Relaxed structures: As4S3Se3

Biaxial strain was applied to As4S3Se3 in the (100) plane. Positive strain is tensile. Indices refer to the conventional cell of the ordered crystal (Cm). The atoms and the rest of the lattice relaxed, so that the only stress is the imposed one.

As4S3Se3 (Cm), -0.75% biaxial strain in the (100) plane, relaxed in PBE+D3(BJ) (GPAW):
{"group": "Cm", "cell": {"a": 13.116, "b": 3.635, "c": 9.041, "beta": 95.65}, "sites": [["As", "2a", 0.1159, 0.5, 0.4404], ["As", "2a", 0.2011, 0, 0.1448], ["As", "2a", 0.3025, 0.5, 0.8694], ["As", "2a", 0.3843, 0, 0.5461], ["S", "2a", 0.0395, 0, 0.2873], ["S", "2a", 0.2715, 0.5, 0.3423], ["S", "2a", 0.3686, 0, 0.0383], ["Se", "2a", 0.1227, 0.5, 0.9646], ["Se", "2a", 0.2213, 0, 0.6607], ["Se", "2a", 0.4725, 0.5, 0.706]]}

As4S3Se3 (Cm), -1.5% biaxial strain in the (100) plane, relaxed in PBE+D3(BJ) (GPAW):
{"group": "Cm", "cell": {"a": 13.179, "b": 3.608, "c": 8.973, "beta": 95.41}, "sites": [["As", "2a", 0.1159, 0.5, 0.4427], ["As", "2a", 0.2001, 0, 0.1447], ["As", "2a", 0.3036, 0.5, 0.8702], ["As", "2a", 0.3841, 0, 0.5437], ["S", "2a", 0.0397, 0, 0.2876], ["S", "2a", 0.2707, 0.5, 0.3421], ["S", "2a", 0.3686, 0, 0.0408], ["Se", "2a", 0.1231, 0.5, 0.9623], ["Se", "2a", 0.2222, 0, 0.6609], ["Se", "2a", 0.4723, 0.5, 0.7051]]}

As4S3Se3 (Cm), -2.25% biaxial strain in the (100) plane, relaxed in PBE+D3(BJ) (GPAW):
{"group": "Cm", "cell": {"a": 13.25, "b": 3.58, "c": 8.905, "beta": 95.18}, "sites": [["As", "2a", 0.116, 0.5, 0.445], ["As", "2a", 0.1991, 0, 0.1444], ["As", "2a", 0.3046, 0.5, 0.8709], ["As", "2a", 0.3837, 0, 0.5413], ["S", "2a", 0.04, 0, 0.2878], ["S", "2a", 0.2698, 0.5, 0.3419], ["S", "2a", 0.3685, 0, 0.0433], ["Se", "2a", 0.1234, 0.5, 0.9599], ["Se", "2a", 0.2231, 0, 0.6611], ["Se", "2a", 0.4719, 0.5, 0.7042]]}

As4S3Se3 (Cm), -2.25% biaxial strain in the (100) plane, other dimensions held, relaxed in PBE+D3(BJ) (GPAW):
{"group": "Cm", "cell": {"a": 13.055, "b": 3.58, "c": 8.904, "beta": 95.77}, "sites": [["As", "2a", 0.1144, 0.5, 0.4435], ["As", "2a", 0.1989, 0, 0.1446], ["As", "2a", 0.305, 0.5, 0.8711], ["As", "2a", 0.3851, 0, 0.5423], ["S", "2a", 0.0375, 0, 0.2852], ["S", "2a", 0.271, 0.5, 0.3428], ["S", "2a", 0.3703, 0, 0.0438], ["Se", "2a", 0.1218, 0.5, 0.9598], ["Se", "2a", 0.2219, 0, 0.66], ["Se", "2a", 0.4741, 0.5, 0.7068]]}
